Relaxed structures: HfZrO4

Films of HfZrO4 with (110) faces were cut to different thicknesses. Each has the bulk's composition, and bare surfaces. Indices refer to the conventional cell of the ordered crystal (I41/a). On the tetragonal axes of the simpler crystal in which Zr and Hf aren't told apart, (110) is of the type {100}. The in-plane lattice was held at the bulk's, and all atoms relaxed.

The (110) surface of HfZrO4 (I41/a), 5.4 Å film, relaxed in PBEsol (GPAW) (doubtful):
18
Lattice="6.2708 0.0002 0 -2.1978 5.873 0 0 0 16.64" pbc="T T F"
O 1.845 0.867 6.041
O 2.039 5.354 6.545
O -0.14 2.168 6.588
Zr 1.993 2.725 6.621
Hf 6.234 0.077 6.741
O 3.934 3.749 6.722
O 0.964 3.617 8.188
O 2.937 1.973 8.314
Hf 5.122 2.972 8.32
O -0.98 5.367 8.326
Zr 1.146 5.729 8.32
O 5.258 0.766 8.452
Hf 1.951 2.944 9.899
O 3.977 3.811 9.918
Zr 0.183 0.114 10.019
O -0.043 2.308 10.052
O 1.81 5.023 10.095
O 1.871 0.905 10.599
